Relaxed structures: HfTi3Si8

Biaxial strain was applied to HfTi3Si8 in the (001) plane. Positive strain is tensile. Indices refer to the conventional cell of the ordered crystal (C222). The atoms and the rest of the lattice relaxed, so that the only stress is the imposed one.

HfTi3Si8 (C222), -1% biaxial strain in the (001) plane, relaxed in LDA (GPAW):
{"group": "C222", "cell": {"a": 8.153, "b": 8.457, "c": 4.819}, "sites": [["Hf", "2d", 0, 0, 0.5], ["Si", "4e", 0.1693, 0, 0], ["Si", "4f", 0.1588, 0.5, 0.5], ["Si", "8l", 0.0877, 0.2551, 0.2434], ["Ti", "2b", 0, 0.5, 0], ["Ti", "4k", 0.25, 0.25, 0.7483]]}

HfTi3Si8 (C222), +1% biaxial strain in the (001) plane, relaxed in LDA (GPAW):
{"group": "C222", "cell": {"a": 8.318, "b": 8.628, "c": 4.779}, "sites": [["Hf", "2d", 0, 0, 0.5], ["Si", "4e", 0.1694, 0, 0], ["Si", "4f", 0.158, 0.5, 0.5], ["Si", "8l", 0.0887, 0.255, 0.244], ["Ti", "2b", 0, 0.5, 0], ["Ti", "4k", 0.25, 0.25, 0.7482]]}

HfTi3Si8 (C222), +2% biaxial strain in the (001) plane, relaxed in LDA (GPAW):
{"group": "C222", "cell": {"a": 8.4, "b": 8.714, "c": 4.76}, "sites": [["Hf", "2d", 0, 0, 0.5], ["Si", "4e", 0.1695, 0, 0], ["Si", "4f", 0.1574, 0.5, 0.5], ["Si", "8l", 0.0894, 0.255, 0.2442], ["Ti", "2b", 0, 0.5, 0], ["Ti", "4k", 0.25, 0.25, 0.7482]]}

HfTi3Si8 (C222), +2% biaxial strain in the (001) plane, other dimensions held, relaxed in LDA (GPAW):
{"group": "C222", "cell": {"a": 8.4, "b": 8.714, "c": 4.799}, "sites": [["Hf", "2d", 0, 0, 0.5], ["Si", "4e", 0.1692, 0, 0], ["Si", "4f", 0.1576, 0.5, 0.5], ["Si", "8l", 0.0892, 0.255, 0.2442], ["Ti", "2b", 0, 0.5, 0], ["Ti", "4k", 0.25, 0.25, 0.7483]]}
